Relaxed structures: Mg2Cd2ZnS5

The Zn and Cd atoms of Mg2Cd2ZnS5 were arranged in different patterns on the sites that they share. All patterns used one cell of 20 atoms with 6 of these sites, and the atoms and the lattice relaxed.

Mg2Cd2ZnS5 (P1), relaxed in HSE06 (VASP):
20
Lattice="-6.6777 2.0123 -0.0029 0.0005 8.051 -0.0003 -1.825 -2.0126 -8.6089" pbc="T T T"
S -7.858 2.013 -7.329
S -7.858 6.038 -7.329
Mg -5.475 2.013 -6.839
Mg -5.475 6.039 -6.839
S -4.921 0 -5.554
S -4.921 4.026 -5.554
Cd -2.41 -0.001 -5.108
Cd -2.41 4.025 -5.109
S -1.702 2.012 -3.734
S -1.702 6.038 -3.734
Zn -6.039 4.024 -3.476
Zn -6.038 8.05 -3.476
S -5.441 2.012 -2.331
S -5.44 6.037 -2.332
Mg -3.065 2.013 -1.705
Mg -3.064 6.039 -1.705
S -2.545 4.026 -0.415
S -2.545 8.051 -0.415
Cd -6.696 2.013 -0.113
Cd -6.696 6.038 -0.113

Mg2Cd2ZnS5 (P1), relaxed in PBEsol (VASP):
20
Lattice="-6.628 1.9985 -0.0036 -0.0006 7.9921 -0.0003 -1.812 -1.9976 -8.5568" pbc="T T T"
S -7.808 1.999 -7.293
S -7.808 5.995 -7.293
Mg -5.431 1.999 -6.784
Mg -5.431 5.995 -6.785
S -4.879 0.001 -5.492
S -4.879 3.997 -5.492
Cd -2.387 0 -5.084
Cd -2.387 3.996 -5.084
S -1.678 1.998 -3.727
S -1.679 5.994 -3.727
Zn -5.998 3.995 -3.448
Zn -5.999 7.991 -3.448
S -5.419 1.997 -2.326
S -5.419 5.994 -2.326
Mg -3.044 1.999 -1.705
Mg -3.045 5.995 -1.705
S -2.523 3.997 -0.41
S -2.523 7.993 -0.41
Cd -6.646 1.998 -0.119
Cd -6.647 5.994 -0.119

Mg2Cd2ZnS5 (P1), relaxed in r2SCAN (VASP):
20
Lattice="-6.6658 2.0054 -0.003 0.0009 8.0244 -0.0001 -1.8221 -2.0062 -8.5978" pbc="T T T"
S -7.845 2.004 -7.32
S -7.844 6.016 -7.32
Mg -5.467 2.006 -6.824
Mg -5.466 6.018 -6.824
S -4.916 0 -5.538
S -4.915 4.012 -5.538
Cd -2.404 -0.001 -5.1
Cd -2.404 4.011 -5.1
S -1.687 2.005 -3.72
S -1.687 6.017 -3.721
Zn -6.027 4.014 -3.474
Zn -6.027 8.026 -3.474
S -5.431 2.007 -2.342
S -5.43 6.019 -2.342
Mg -3.061 2.006 -1.703
Mg -3.06 6.018 -1.703
S -2.547 4.012 -0.41
S -2.547 8.024 -0.411
Cd -6.686 2.004 -0.125
Cd -6.685 6.016 -0.125

Mg2Cd2ZnS5 (P1), P1 order with 60% unlike pairs, relaxed in PBEsol (VASP):
20
Lattice="-6.6276 2.0115 0.0098 -0.0065 8.0245 -0.0022 -1.7921 -2.0023 -8.5204" pbc="T T T"
Cd -1.803 5.983 -8.518
S -7.756 2.028 -7.225
S -7.819 6.013 -7.075
Mg -5.363 2.023 -6.764
Mg -5.396 6.022 -6.779
S -4.646 4.035 -5.575
S -4.901 0.001 -5.474
Cd -2.411 -0.024 -5.07
Zn -2.364 4.033 -5.075
S -1.854 2.115 -3.847
S -1.732 5.912 -3.818
Cd -5.997 4.036 -3.441
Zn -6.05 8.005 -3.442
S -5.456 1.889 -2.219
S -5.395 6.146 -2.196
Mg -3.06 2.003 -1.731
Mg -3.002 6.026 -1.721
S -2.518 4.004 -0.443
S -2.494 8.04 -0.439
Cd -0.035 4.049 -0.025

Mg2Cd2ZnS5 (P1), P1 order with 60% unlike pairs, relaxed in r2SCAN (VASP):
20
Lattice="-6.6644 2.0208 0.0104 -0.0061 8.063 -0.0033 -1.8011 -2.0109 -8.5564" pbc="T T T"
Cd -1.812 6.013 -8.554
S -7.787 2.04 -7.247
S -7.848 6.042 -7.096
Mg -5.392 2.032 -6.801
Mg -5.423 6.053 -6.813
S -4.673 4.054 -5.622
S -4.935 0.003 -5.513
Cd -2.427 -0.022 -5.082
Zn -2.381 4.056 -5.097
S -1.876 2.133 -3.846
S -1.746 5.937 -3.815
Cd -6.03 4.053 -3.466
Zn -6.082 8.039 -3.461
S -5.474 1.894 -2.23
S -5.409 6.175 -2.21
Mg -3.08 2.013 -1.73
Mg -3.02 6.054 -1.719
S -2.54 4.023 -0.447
S -2.516 8.079 -0.443
Cd -0.034 4.069 -0.028

Mg2Cd2ZnS5 (P1), P1 order with 55% unlike pairs, relaxed in HSE06 (VASP):
20
Lattice="-6.6709 2.0096 0.0009 0.0122 8.079 -0.0092 -1.8191 -2.0127 -8.5817" pbc="T T T"
S -7.886 1.911 -7.39
S -7.838 6.159 -7.379
Mg -5.494 1.985 -6.873
Mg -5.445 6.1 -6.877
S -4.909 4.038 -5.687
S -4.959 0.009 -5.52
Cd -2.439 -0.039 -5.157
Cd -2.414 4.083 -5.169
S -1.874 2.023 -3.797
S -1.69 6.062 -3.752
Cd -6.037 4.012 -3.41
Zn -6.028 8.086 -3.419
S -5.351 6.162 -2.231
S -5.478 1.903 -2.089
Mg -3.056 1.978 -1.67
Mg -2.967 6.095 -1.671
S -2.519 4.024 -0.442
S -2.333 8.091 -0.389
Cd -6.675 6.061 -0.06
Zn -6.662 10.07 -0.048

Mg2Cd2ZnS5 (P1), P1 order with 55% unlike pairs, relaxed in PBEsol (VASP):
20
Lattice="-6.6232 1.9954 0.0018 0.0133 8.0259 -0.0111 -1.8046 -1.9976 -8.5189" pbc="T T T"
S -7.836 1.892 -7.349
S -7.788 6.124 -7.338
Mg -5.452 1.971 -6.809
Mg -5.401 6.065 -6.816
S -4.865 4.013 -5.625
S -4.919 0.011 -5.448
Cd -2.415 -0.041 -5.132
Cd -2.388 4.061 -5.141
S -1.851 2.01 -3.792
S -1.666 6.024 -3.74
Cd -5.994 3.984 -3.373
Zn -5.99 8.034 -3.386
S -5.326 6.128 -2.217
S -5.456 1.884 -2.071
Mg -3.034 1.961 -1.67
Mg -2.944 6.057 -1.664
S -2.498 3.995 -0.438
S -2.302 8.04 -0.382
Cd -0.007 4.023 -0.061
Zn -6.614 10.001 -0.053

Mg2Cd2ZnS5 (P1), P1 order with 55% unlike pairs, relaxed in r2SCAN (VASP):
20
Lattice="-6.6552 2.0031 0.0011 0.0153 8.0632 -0.0123 -1.8146 -2.0061 -8.5616" pbc="T T T"
S -7.868 1.898 -7.384
S -7.817 6.154 -7.372
Mg -5.482 1.98 -6.854
Mg -5.429 6.092 -6.859
S -4.901 4.031 -5.675
S -4.953 0.012 -5.497
Cd -2.431 -0.044 -5.151
Cd -2.406 4.079 -5.162
S -1.873 2.019 -3.79
S -1.671 6.05 -3.74
Cd -6.023 4.003 -3.395
Zn -6.008 8.075 -3.412
S -5.331 6.161 -2.235
S -5.47 1.891 -2.079
Mg -3.05 1.968 -1.665
Mg -2.953 6.084 -1.667
S -2.519 4.013 -0.443
S -2.316 8.075 -0.385
Cd -6.66 6.046 -0.068
Zn -6.643 10.045 -0.054

Mg2Cd2ZnS5 (P1), P1 order with 50% unlike pairs, relaxed in HSE06 (VASP):
20
Lattice="-6.6662 2.0088 -0.0009 0.0134 8.0794 -0.0005 -1.8233 -2.0224 -8.5943" pbc="T T T"
S -7.778 6.044 -7.278
S -7.895 2.006 -7.157
Mg -5.452 1.969 -6.852
Mg -5.393 6.087 -6.847
S -4.846 4.025 -5.698
S -4.79 -0.012 -5.519
Zn -2.436 -0.023 -5.11
Cd -2.387 4.065 -5.103
S -1.902 1.907 -3.86
S -1.717 6.167 -3.833
Cd -6.067 4.016 -3.487
Zn -6.023 8.09 -3.48
S -5.439 1.914 -2.218
S -5.437 6.148 -2.243
Mg -3.06 1.983 -1.724
Mg -3.027 6.09 -1.74
S -2.542 4.029 -0.472
S -2.484 8.082 -0.43
Cd -0.007 0.009 -0.001
Cd -0.023 4.032 -0.012

Mg2Cd2ZnS5 (P1), P1 order with 50% unlike pairs, relaxed in PBEsol (VASP):
20
Lattice="-6.6136 1.9938 -0.0007 0.0155 8.0266 -0.0001 -1.8095 -2.01 -8.5377" pbc="T T T"
S -7.721 6 -7.237
S -7.847 1.991 -7.109
Mg -5.408 1.949 -6.795
Mg -5.343 6.049 -6.787
S -4.798 3.995 -5.641
S -4.743 -0.014 -5.452
Zn -2.414 -0.026 -5.084
Cd -2.357 4.039 -5.069
S -1.881 1.887 -3.856
S -1.69 6.135 -3.828
Cd -6.02 3.989 -3.456
Zn -5.98 8.037 -3.454
S -5.409 1.894 -2.206
S -5.413 6.114 -2.233
Mg -3.031 1.969 -1.722
Mg -3.002 6.051 -1.741
S -2.521 4.004 -0.469
S -2.458 8.027 -0.425
Cd -0.005 0.01 -0.001
Cd -0.026 4.004 -0.013

Mg2Cd2ZnS5 (P1), P1 order with 50% unlike pairs, relaxed in r2SCAN (VASP):
20
Lattice="-6.649 2.002 -0.001 0.0171 8.0643 -0.001 -1.8197 -2.0189 -8.5755" pbc="T T T"
S -7.749 6.028 -7.261
S -7.879 2 -7.13
Mg -5.436 1.961 -6.833
Mg -5.371 6.074 -6.826
S -4.826 4.013 -5.687
S -4.776 -0.015 -5.497
Zn -2.436 -0.022 -5.103
Cd -2.37 4.06 -5.084
S -1.901 1.893 -3.856
S -1.704 6.169 -3.828
Cd -6.052 4.004 -3.48
Zn -6.01 8.073 -3.476
S -5.425 1.898 -2.219
S -5.426 6.143 -2.248
Mg -3.051 1.975 -1.722
Mg -3.017 6.082 -1.74
S -2.543 4.02 -0.476
S -2.475 8.066 -0.428
Cd -0.003 0.01 -0.001
Cd -0.024 4.023 -0.015
